Crystal record: NbSn2S2Se4 (C2/m)

This crystal was derived from TaSn2S2Se4 (C2/m; itself made from SnSe2 by substitution) by replacing Ta by Nb.

How was it computed?
Structure relaxed by r2SCAN+rVV10 in the program VASP. Relaxed separately: rev-vdW-DF2 (VASP).

Computing times, on virtual CPUs of a shared Intel Xeon server
Method | k-points | One run
r2SCAN+rVV10 (VASP) | 9×9×4 | not given
rev-vdW-DF2 (VASP) | 9×9×4 | not given
PBEsol+DMFT (w2dynamics) | 10×10×4 | 17 min on 8 CPUs
One run is the wall time to compute the 9-atom cell from scratch, at fixed geometry with those k-points, plus any analysis of its bands, orbitals and charges, which differs between methods. DMFT's k-points and times are for primitive cells, which can have fewer atoms, and one run covers its bands and all the iterations of its loop.

The formation energy's elemental references include the S8 molecule. The density of states is a broadened average over interpolated bands, and can be 20% or more from the value at the Fermi level itself.

Where are the atoms?
The crystal is monoclinic (C2/m). Its primitive cell in JSON:
{"lattice_angstrom": [[-3.6455, 0.0, 0.0], [1.8228, -6.9103, -0.0782], [0.0, 1.9595, 8.734]], "species": ["S", "S", "Se", "Se", "Se", "Se", "Sn", "Sn", "Nb"], "fractional": [[0.1946, 0.3892, 0.6335], [0.8054, 0.6108, 0.3665], [0.4771, 0.9542, 0.7036], [0.1391, 0.2782, 0.0206], [0.8609, 0.7218, 0.9794], [0.5229, 0.0458, 0.2964], [0.1721, 0.3442, 0.3349], [0.8279, 0.6558, 0.6651], [0.5, 0.0, 0.0]]}

What does the calculation predict?
Property | Method and value
Formation energy (eV/atom) | r2SCAN+rVV10 gives −0.611, rev-vdW-DF2 gives −0.519
Volume per atom (Å³) | r2SCAN+rVV10 gives 24.39, rev-vdW-DF2 gives 24.16
Density of states at E_F (states/eV per atom) | r2SCAN+rVV10 gives 0.20, rev-vdW-DF2 gives 0.29

It has no band gap in r2SCAN+rVV10. Dynamical mean-field theory (PBEsol+DMFT in w2dynamics; U = 3 eV and J = 0.48 eV on Nb d; a static U of 3 eV on S p and 3 eV on Se p) describes the paramagnet at 600 K. Such results depend on U and J, and some true Mott insulators stay metals. The paramagnet is a Fermi liquid. It has a mass enhancement of 1.1 and no large unscreened d moment.